Cubic LiAsO3 from first principles

This crystal was built from NaSbO3 (Fd-3m) by replacing Sb by As, then replacing Na by Li.

Method
The geometry is from PBE (VASP, 520 eV cutoff) under symmetry constraints. Single-point runs followed with the hybrid HSE06@PBE (GPAW) and revTPSS (VASP).

Computing times, on virtual CPUs of a shared server
Method | k-points | One run
PBE (VASP) | 5×5×5 | not given
revTPSS (VASP) | 5×5×5 | not given
HSE06@PBE (GPAW) | 3×3×3 | 2.8 min on 4 CPUs
One run is the wall time to compute the 20-atom cell from scratch, at fixed geometry with those k-points, plus any analysis of its bands, orbitals and charges, which differs between methods.

A machine-learned potential finds that this structure, once disturbed, distorts and gains at least 8 meV per atom. In PBE, the valence edge lies off the points of symmetry and was only roughly located, which at times puts the hole mass 10% or more off.

Properties
Band gap (eV): PBE gives 1.22, HSE06@PBE gives 2.86, revTPSS gives 1.41
Formation energy (eV/atom): PBE gives −1.409
Volume per atom (Å³): PBE gives 10.92
Bulk modulus (GPa): PBE gives 137
Harmonic-mean electron mass (m_e): PBE gives 0.276
Harmonic-mean hole mass (m_e): PBE gives 2.07
Shear modulus (GPa): PBE gives 88
Debye temperature from elasticity (K): PBE gives 701
Highest TO phonon at Γ (cm⁻¹): PBE gives 809

In PBE the gap is indirect; the valence edge is mainly O p; the conduction edge is mainly As s, O p and O s. In Quantum ESPRESSO, PBE gives a band gap of 1.07 eV.

Stability
At 0 K, PBE finds it unstable, with imaginary vibration at the zone centre (down to 166i cm⁻¹).

Structure
Cubic, Fd-3m (No. 227, origin choice 1), with a = 9.559 Å
O 48f (0, 0, 0.295)
Li 16c (0.125, 0.125, 0.125)
As 16d (0.125, 0.125, 0.625)

Li has 6 O at 2.34 Å; As has 6 O at 1.86 Å.